Relaxed structures: Mn5ZnGa4

Films of Mn5ZnGa4 were cut with (110) or (101) faces. Each has the bulk's composition, and bare surfaces. Indices refer to the conventional cell of the ordered crystal (P4/mmm). On the tetragonal axes of the simpler crystal in which Zn and Ga aren't told apart, (110) is of the type {110} and (101) is of the type {501}. The in-plane lattice was held at the bulk's, and all atoms relaxed.

The (110) surface of Mn5ZnGa4 (P4/mmm), 7.6 Å film, spin-polarized, relaxed in r2SCAN:
40
Lattice="18.6779 0 0 0 3.808 0 0 0 18.6785" pbc="T T F"
Ga 1.839 0 6.317
Ga 5.542 0 6.312
Ga 13.136 0 6.312
Ga 16.839 0 6.317
Mn 0 1.904 6.292
Mn 3.671 1.904 6.272
Mn 7.434 1.904 6.333
Mn 11.244 1.904 6.333
Mn 15.007 1.904 6.272
Zn 9.339 0 6.578
Ga 1.845 1.904 8.322
Ga 5.501 1.904 8.315
Ga 13.177 1.904 8.315
Ga 16.833 1.904 8.322
Mn 0 0 8.378
Mn 3.677 0 8.371
Mn 7.384 0 8.354
Mn 11.294 0 8.354
Mn 15.001 0 8.371
Zn 9.339 1.904 8.402
Zn 9.339 0 10.276
Mn 0 1.904 10.301
Mn 3.677 1.904 10.308
Mn 7.384 1.904 10.325
Mn 11.294 1.904 10.325
Mn 15.001 1.904 10.308
Ga 1.845 0 10.356
Ga 5.501 0 10.363
Ga 13.177 0 10.363
Ga 16.833 0 10.356
Zn 9.339 1.904 12.1
Mn 7.434 0 12.346
Mn 11.244 0 12.346
Mn 0 0 12.386
Mn 3.671 0 12.407
Mn 15.007 0 12.407
Ga 1.839 1.904 12.361
Ga 5.542 1.904 12.367
Ga 13.136 1.904 12.367
Ga 16.839 1.904 12.361

The (110) surface of Mn5ZnGa4 (P4/mmm), 7.6 Å film, spin-polarized, relaxed in PBEsol:
40
Lattice="17.7186 0 0 0 3.7857 0 0 0 18.6785" pbc="T T F"
Ga 1.736 0 6.32
Ga 15.983 0 6.32
Ga 5.253 0 6.356
Ga 12.466 0 6.356
Mn 0 1.893 6.534
Mn 3.482 1.893 6.534
Mn 14.236 1.893 6.534
Zn 8.859 0 6.629
Mn 7.015 1.893 6.603
Mn 10.704 1.893 6.603
Mn 0 0 8.405
Mn 3.491 0 8.397
Mn 6.985 0 8.42
Mn 10.734 0 8.42
Mn 14.228 0 8.397
Ga 1.744 1.893 8.367
Ga 5.233 1.893 8.376
Zn 8.859 1.893 8.437
Ga 12.486 1.893 8.376
Ga 15.975 1.893 8.367
Zn 8.859 0 10.241
Ga 1.744 0 10.312
Ga 5.233 0 10.303
Ga 12.486 0 10.303
Ga 15.975 0 10.312
Mn 0 1.893 10.274
Mn 3.491 1.893 10.282
Mn 6.985 1.893 10.258
Mn 10.734 1.893 10.258
Mn 14.228 1.893 10.282
Zn 8.859 1.893 12.049
Mn 0 0 12.145
Mn 3.482 0 12.145
Mn 7.015 0 12.075
Mn 10.704 0 12.075
Mn 14.236 0 12.145
Ga 5.253 1.893 12.323
Ga 12.466 1.893 12.323
Ga 1.736 1.893 12.359
Ga 15.983 1.893 12.359

The (101) surface of Mn5ZnGa4 (P4/mmm), 7.9 Å film, spin-polarized, relaxed in r2SCAN:
30
Lattice="18.8705 0 0 0 2.6927 0 0 0 20.4125" pbc="T T F"
Mn 10.981 0 6.386
Ga 1.55 1.346 6.388
Mn 14.726 0 6.858
Ga 5.395 1.346 6.893
Mn 18.417 0 7.43
Zn 8.965 1.346 7.427
Mn 3.301 0 7.903
Ga 12.693 1.346 7.864
Ga 16.359 1.346 8.427
Mn 6.999 0 8.532
Mn 10.656 0 9.134
Ga 1.243 1.346 9.128
Mn 14.29 0 9.637
Ga 4.916 1.346 9.622
Mn 18.028 0 10.206
Zn 8.593 1.346 10.206
Mn 2.896 0 10.776
Ga 12.27 1.346 10.79
Mn 6.53 0 11.278
Ga 15.943 1.346 11.284
Mn 10.187 0 11.88
Ga 0.827 1.346 11.986
Mn 13.885 0 12.509
Ga 4.493 1.346 12.548
Mn 17.64 0 12.982
Zn 8.221 1.346 12.985
Ga 11.791 1.346 13.52
Mn 2.46 0 13.555
Mn 6.205 0 14.026
Ga 15.636 1.346 14.025

The (101) surface of Mn5ZnGa4 (P4/mmm), 7.9 Å film, spin-polarized, relaxed in PBEsol:
30
Lattice="17.9197 0 0 0 2.6769 0 0 0 20.4125" pbc="T T F"
Mn 10.23 0 6.464
Ga 1.69 1.338 6.709
Mn 14.001 0 6.978
Ga 5.068 1.338 7.251
Zn 8.266 1.338 7.495
Mn 17.728 0 7.7
Ga 11.985 1.338 7.748
Mn 3.192 0 8.306
Ga 15.678 1.338 8.358
Mn 6.511 0 8.782
Mn 10.026 0 8.991
Ga 1.239 1.338 9.378
Mn 13.587 0 9.461
Ga 4.678 1.338 9.954
Mn 17.12 0 10.206
Zn 8.16 1.338 10.206
Ga 11.642 1.338 10.458
Mn 2.734 0 10.951
Ga 15.082 1.338 11.035
Mn 6.294 0 11.422
Mn 9.809 0 11.631
Mn 13.128 0 12.107
Ga 0.642 1.338 12.054
Mn 16.512 0 12.712
Ga 4.336 1.338 12.665
Zn 8.054 1.338 12.917
Ga 11.253 1.338 13.161
Mn 2.319 0 13.434
Ga 14.63 1.338 13.704
Mn 6.09 0 13.948
